CrMn22B3C3 (R3m)

The starting structure is that of Mn23B3C3 (R3m), with the Mn on one of its sites replaced by Cr.

Method
VASP relaxed the atoms and the lattice in PBE, with PBE PAW potentials (B, C, Cr_pv, Mn_pv), a 520 eV cutoff, Gaussian smearing of 0.1 eV and 5×5×5 k-points along the computed cell's own vectors. The spins are collinear and spin–orbit coupling is left out, so no moment has an orbital part. An atom's moment is the part within a sphere round it, so the atoms' moments needn't add up to the cell's. In a test, such moments on V to Ni lay typically 0.2 to 0.4 μB from measured ordered moments.

Computing times, on virtual CPUs of a shared Intel Xeon server
Method | k-points | Work | Runs | Total CPU time
PBE (VASP) | 5×5×5 | 1 cell of 29 atoms, relaxed | 2 | 3.9 h
A total includes any relaxation, mostly from another method's geometry, and further runs for band edges, spin states, other properties or references, whose cells and meshes can differ.

The PBE formation energy is against the pure elements, each relaxed by the same method, and has no fitted corrections. In a test on known compounds, such values lay typically 0.05 eV per atom from measured enthalpies, and over 0.18 in one case of ten. It doesn't show whether the crystal is stable against other compounds.

Results
Property | Method and value
Net spin moment of the 29-atom cell | PBE gives 14.92 μB
Formation energy | PBE gives −0.154 eV/atom
Volume | PBE gives 9.79 Å³ per atom

In PBE the state given has antiparallel spins that don't cancel, and no gap or one of under 0.1 eV. Its spins started with sizes of 3 μB on Cr and 4 μB on Mn. The crystal was relaxed from a start with parallel spins. No other order was tried, so the true one is left open. The relaxation kept the symmetry of the atoms and their starting spins. Any distortions of under 0.02 Å were then averaged out.

Structure
The crystal is trigonal, R3m (No. 160, hexagonal axes), with a = 7.378 Å, c = 18.060 Å. These and the sites are of the conventional cell, and the computed one has 29 atoms.

Element | Site | Position | Spin moment in PBE (μB)
B | 9b | 0.1820, 0.3639, 0.0899 | −0.06
C | 9b | 0.0347, 0.5173, 0.2401 | −0.05
Cr | 3a | 0, 0, 0.7486 | −1.03
Mn | 3a | 0, 0, 0.3796 | 1.40
Mn | 9b | 0.1771, 0.3541, 0.2064 | 1.20
Mn | 3a | 0, 0, 0.6187 | 0.92
Mn | 9b | 0.0111, 0.5056, 0.1269 | 1.10
Mn | 9b | 0.2294, 0.1147, 0.1165 | 0.63
Mn | 18c | 0.0102, 0.3382, 0.3320 | 0.57
Mn | 9b | 0.4422, 0.2211, 0.2221 | 0.60
Mn | 3a | 0, 0, 0.0071 | 2.06
Mn | 3a | 0, 0, 0.2482 | −2.30